Crystal record: Ba3Ti2O7 (I4/mmm)

This crystal was derived from Sr3Ti2O7 (I4/mmm) by replacing Sr by Ba.

How was it computed?
HSE06: hybrid DFT (our DFT code), gave the structure
r2SCAN: meta-GGA DFT (our DFT code), relaxed for itself
optB86b-vdW+U: plane-wave DFT (VASP; U = 3 eV on Ti d), at the HSE06 geometry

Computing times, on virtual CPUs of a shared AMD EPYC server
Method | k-points | One run
HSE06 (our DFT code) | 6×6×6 | 72 s on 4 CPUs
HSE06 (VASP) | 4×4×4 | not given
r2SCAN (our DFT code) | 6×6×6 | 42 s on 1 CPU
optB86b-vdW+U (VASP) | 6×6×6 | not given
r2SCAN+D3(BJ)-ATM (our DFT code) | 6×6×6 | 16 s on 1 CPU
MGGAC (VASP) | 6×6×6 | not given
RS-DDH (our DFT code) | 4×4×4 | 35 s on 2 CPUs
G0W0@r2SCAN (VASP) | 4×4×4 | not given
G0W0+BSE (VASP) | 6×6×6 | not given
One run is the wall time to compute the 12-atom cell from scratch, at fixed geometry with those k-points, plus any analysis of its bands, orbitals and charges, which differs between methods. One run of RS-DDH (our DFT code) leaves out the run for its permittivity. Semilocal runs correct the energies, forces and stresses of HSE06 (VASP) for a coarse k-mesh, and a single run's time leaves them out. The time of a method with +BSE in its name includes its semilocal bands and screening, but not the run whose gap it borrows.

What does the calculation predict?
Band gap (eV): HSE06 gives 3.42, r2SCAN gives 2.30, optB86b-vdW+U gives 2.32
Formation energy (eV/atom): HSE06 gives −3.153, r2SCAN gives −3.333
Volume per atom (Å³): HSE06 gives 14.12, r2SCAN gives 14.26
Harmonic-mean electron mass (m_e): r2SCAN gives 0.687, optB86b-vdW+U gives 0.699

In HSE06 the gap is nearly direct; the valence edge is mainly O p; the conduction edge is mainly Ti d. Excitons were added by the Bethe-Salpeter equation (G0W0+BSE, in VASP), on r2SCAN bands moved rigidly to the gap of G0W0@r2SCAN. In tests, such excitons' binding energies lay 10 to 90% above those of published calculations. The ions are held still. In a polar crystal their screening weakens the real binding, at times severalfold if it is well under 1 eV. The equation's k-mesh and limited bands can put its refractive index 5% off, or 10% near the absorption edge. Too narrow a borrowed gap puts the excitons too low by as much, and an index too high. In G0W0+BSE, the lowest direct exciton's binding energy is 0.46 eV, the lowest bright exciton's energy is 3.19 eV and the mean refractive index at 589 nm is 2.32. The binding energy counts from the smallest direct gap, and that exciton is bright.

What is known of its stability?
At 0 K, PBEsol in our DFT code finds it unstable, with imaginary vibration at the zone centre (down to 119i cm⁻¹).

Where are the atoms?
The crystal is tetragonal (I4/mmm). Its primitive cell in extended XYZ format, in Å:
12
Lattice="0 -3.9907 0 -3.9907 0 0 1.9953 -1.9953 -10.64" pbc="T T T"
O -1.995 -1.995 0
O -1.995 -1.995 -3.941
O 0 -3.991 -6.699
O -1.995 -3.991 -8.63
O 0 -1.995 -2.01
O 0 -1.995 -8.63
O -1.995 -3.991 -2.01
Ti -1.995 -1.995 -2.021
Ti 0 -3.991 -8.619
Ba 0 0 0
Ba -1.995 -1.995 -6.748
Ba 0 -3.991 -3.892

Ti has 6 O at 1.92 to 2.02 Å.